Relaxed structures: NbWS2Te2

One point defect at a time was put into a sheet of NbWS2Te2: W vacancy; S-on-Te antisite (next to 2 Nb and 1 W). The perfect cell has 36 atoms. Its lattice was held, and the atoms relaxed.

A sheet of NbWS2Te2, relaxed in r2SCAN:
36
Lattice="-5.9256 10.2719 0 -5.9256 -10.2719 0 0 0 17.0355" pbc="T T F"
Te -4.456 -6.848 6.551
Te -4.456 -3.424 6.551
Te -10.381 0 6.551
Te -4.456 0 6.551
Te -4.456 3.424 6.551
Te -4.456 6.848 6.551
S -7.499 -5.136 7.167
S -7.499 -1.712 7.167
S -1.574 -1.712 7.167
S -7.499 1.712 7.167
S -1.574 1.712 7.167
S -7.499 5.136 7.167
Nb -5.467 -8.56 8.552
Nb -5.467 -5.136 8.552
W -8.478 -3.424 8.552
W -2.552 -3.424 8.552
Nb -5.467 -1.712 8.552
W -8.477 0 8.552
W -2.552 0 8.552
Nb -5.467 1.712 8.552
W -8.478 3.424 8.552
W -2.552 3.424 8.552
Nb -5.467 5.136 8.552
Nb -5.467 8.56 8.552
S -4.486 -6.848 9.963
S -4.486 -3.424 9.963
S -10.411 0 9.963
S -4.486 0 9.963
S -4.486 3.424 9.963
S -4.486 6.848 9.963
Te -7.493 -5.136 10.489
Te -7.493 -1.712 10.489
Te -1.568 -1.712 10.489
Te -7.493 1.712 10.489
Te -1.568 1.712 10.489
Te -7.493 5.136 10.489

A neutral W vacancy in a sheet of NbWS2Te2, 36-atom cell, relaxed in r2SCAN:
35
Lattice="-5.9256 10.2719 0 -5.9256 -10.2719 0 0 0 17.0355" pbc="T T F"
Te -10.837 0 6.199
Te -4.39 -6.97 6.572
Te -4.478 -3.494 6.551
Te -4.507 0 6.624
Te -4.478 3.494 6.551
Te -4.39 6.97 6.572
S -7.465 -5.169 7.173
S -1.665 -1.756 7.155
S -7.476 -1.74 7.222
S -7.476 1.74 7.222
S -1.665 1.756 7.155
S -7.465 5.169 7.173
Nb -5.542 -8.73 8.496
W -8.372 -3.411 8.517
W -2.513 0 8.535
W -8.372 3.411 8.517
Nb -5.542 8.73 8.496
Nb -5.416 -5.176 8.564
W -2.598 -3.465 8.594
Nb -5.436 -1.8 8.582
Nb -5.436 1.8 8.582
W -2.598 3.465 8.594
Nb -5.416 5.176 8.564
S -4.432 -6.98 9.9
S -4.432 6.98 9.9
S -10.435 0 9.977
S -4.466 0 9.959
S -4.479 -3.499 10.052
S -4.479 3.499 10.052
Te -7.44 -5.081 10.518
Te -1.579 -1.743 10.47
Te -7.435 -1.616 10.534
Te -7.435 1.616 10.534
Te -1.579 1.743 10.47
Te -7.44 5.081 10.518

A neutral W vacancy in a sheet of NbWS2Te2, 36-atom cell, relaxed in PBEsol:
35
Lattice="-5.8305 9.931 0 -5.8305 -9.931 0 0 0 17.0355" pbc="T T F"
Te -10.638 0 6.234
Te -4.326 -6.768 6.543
Te -4.393 -3.376 6.518
Te -4.393 3.376 6.518
Te -4.326 6.768 6.543
Te -4.423 0 6.608
S -7.346 -4.976 7.118
S -1.614 -1.671 7.117
S -1.614 1.671 7.117
S -7.346 4.976 7.118
S -7.382 -1.602 7.23
S -7.382 1.602 7.23
Nb -5.341 -5.025 8.543
W -8.276 -3.286 8.513
W -2.491 0 8.543
W -8.276 3.286 8.513
Nb -5.341 5.025 8.543
Nb -5.46 -8.409 8.557
W -2.541 -3.356 8.564
Nb -5.351 -1.743 8.57
Nb -5.351 1.743 8.57
W -2.541 3.356 8.564
Nb -5.46 8.409 8.557
S -4.363 -6.72 9.972
S -10.225 0 10.018
S -4.41 0 9.998
S -4.363 6.72 9.972
S -4.395 -3.396 10.065
S -4.395 3.396 10.065
Te -7.293 -4.899 10.513
Te -1.562 -1.691 10.504
Te -7.329 -1.562 10.522
Te -7.329 1.562 10.522
Te -1.562 1.691 10.504
Te -7.293 4.899 10.513

A neutral S-on-Te antisite (next to 2 Nb and 1 W) in a sheet of NbWS2Te2, 36-atom cell, relaxed in r2SCAN:
36
Lattice="-5.9256 10.2719 0 -5.9256 -10.2719 0 0 0 17.0355" pbc="T T F"
Te -4.468 -3.431 6.504
Te -4.468 3.431 6.504
Te -4.456 -6.892 6.57
Te -4.459 0 6.553
Te -4.456 6.892 6.57
S -10.395 0 7.016
S -7.489 -5.151 7.135
S -7.489 5.151 7.135
S -7.533 -1.677 7.164
S -1.543 -1.714 7.157
S -7.533 1.677 7.164
S -1.543 1.714 7.157
Nb -5.455 -5.105 8.519
W -8.45 -3.439 8.532
W -2.581 -3.431 8.535
Nb -5.463 -1.757 8.514
W -2.527 0 8.528
Nb -5.463 1.757 8.514
W -8.45 3.439 8.532
W -2.581 3.431 8.535
Nb -5.455 5.105 8.519
Nb -5.433 -8.621 8.555
W -8.558 0 8.592
Nb -5.433 8.621 8.555
S -4.475 -6.84 9.93
S -4.492 0 9.909
S -4.475 6.84 9.93
S -4.484 -3.424 9.972
S -4.484 3.424 9.972
S -10.414 0 10.114
Te -7.489 -5.154 10.459
Te -7.493 -1.714 10.46
Te -1.588 -1.72 10.459
Te -7.493 1.714 10.46
Te -1.588 1.72 10.459
Te -7.489 5.154 10.459

A neutral S-on-Te antisite (next to 2 Nb and 1 W) in a sheet of NbWS2Te2, 36-atom cell, relaxed in PBEsol:
36
Lattice="-5.8305 9.931 0 -5.8305 -9.931 0 0 0 17.0355" pbc="T T F"
Te -4.379 -6.621 6.538
Te -4.376 -3.271 6.487
Te -4.377 0 6.479
Te -4.376 3.271 6.487
Te -4.379 6.621 6.538
S -10.205 0 7.024
S -7.376 -4.98 7.093
S -7.419 -1.64 7.126
S -1.515 -1.637 7.11
S -7.419 1.64 7.126
S -1.515 1.637 7.11
S -7.376 4.98 7.093
Nb -5.393 -4.935 8.526
W -8.338 -3.34 8.532
W -2.523 -3.288 8.515
Nb -5.417 -1.638 8.542
W -2.526 0 8.526
Nb -5.417 1.638 8.542
W -8.338 3.34 8.532
W -2.523 3.288 8.515
Nb -5.393 4.935 8.526
Nb -5.357 -8.292 8.552
W -8.378 0 8.575
Nb -5.357 8.292 8.552
S -4.409 -6.591 9.99
S -4.416 -3.287 9.991
S -4.425 0 10.01
S -4.416 3.287 9.991
S -4.409 6.591 9.99
S -10.242 0 10.096
Te -7.351 -4.99 10.482
Te -7.358 -1.675 10.498
Te -1.531 -1.652 10.484
Te -7.358 1.675 10.498
Te -1.531 1.652 10.484
Te -7.351 4.99 10.482
